Crystal record: LaAuGaAl2 (Imm2)

This crystal was built from LaPdGaAl2 (Imm2) by replacing Pd by Au.

How was it computed?
Our DFT code relaxed the cell in r2SCAN, with our DFT code's soft PAW datasets, plane waves to 500 eV, Gaussian smearing of 0.1 eV. A copy was also relaxed with PBEsol (our DFT code).

Computing times, on virtual CPUs of a shared AMD EPYC server
Method | k-points | One run
r2SCAN (our DFT code) | 9×9×9 | 71 s on 1 CPU
PBEsol (our DFT code) | 9×9×9 | 35 s on 1 CPU
MS2 (VASP) | 9×9×9 | not given
mBEEF (VASP) | 9×9×9 | not given
HSE06 (our DFT code) | 7×7×7 | 69 s on 4 CPUs
One run is the wall time to compute the 5-atom cell from scratch, at fixed geometry with those k-points, plus any analysis of its bands, orbitals and charges, which differs between methods.

The plasma energy is the unscreened one, from the bands' slopes on the Fermi surface, which was sampled on a fine grid of its own, and not on the k-mesh. It is not the plasmon's energy, which is shifted by transitions between bands. Among metals that have been measured, Drude fits to optical data mostly come within 10% of such values for simple and noble metals. They are up to about 40% lower for transition metals and their compounds, and lower still for strongly correlated ones. The mean over directions is a root mean square. Spin-orbit coupling can matter with Au: in tests on metals with 5d elements, it lowered the plasma energy by 5% typically and 17% at most. The resistivity is only the part that phonons cause in a perfect, ordered crystal, by the Boltzmann equation with harmonic phonons and no thermal expansion. In tests, half of 74 compounds measured 1.1 to 2 times r2SCAN's value, or 1.2 to 2.1 times PBEsol's, in part from their defects. A quarter measured more, carbides often several times as much, and a few about a third less than was computed. Spin-orbit coupling is left out, and can matter with Au: in tests with Ta, W, Re, Ir and Pt, leaving it out put the resistivity 4 to 36% low. The mean over directions is the inverse of the mean conductivity, and is near a polycrystal's value.

Where are the atoms?
data_LaAuGaAl2
_symmetry_space_group_name_H-M 'Imm2'
_symmetry_Int_Tables_number 44
_cell_length_a 4.354
_cell_length_b 4.406
_cell_length_c 10.796
_cell_angle_alpha 90
_cell_angle_beta 90
_cell_angle_gamma 90
loop_
_atom_site_label
_atom_site_fract_x
_atom_site_fract_y
_atom_site_fract_z
Al1 0 0 0.4039
Al2 0 0.5 0.2574
Ga1 0.5 0 0.2629
Au1 0 0 0.6346
La1 0 0 0.9992

What does the calculation predict?
Formation energy (eV/atom): r2SCAN gives −0.713, PBEsol gives −0.666
Volume per atom (Å³): r2SCAN gives 20.71, PBEsol gives 20.29
Resistivity from phonons at 300 K (mean over directions), in μΩ cm: r2SCAN gives 17.6, PBEsol gives 16.9
Drude plasma energy (mean over directions), in eV: r2SCAN gives 4.20, PBEsol gives 4.11

It has no band gap in r2SCAN. It has none in HSE06 either.

What is known of its stability?
At 0 K, r2SCAN finds no imaginary vibration in a supercell of 135 atoms.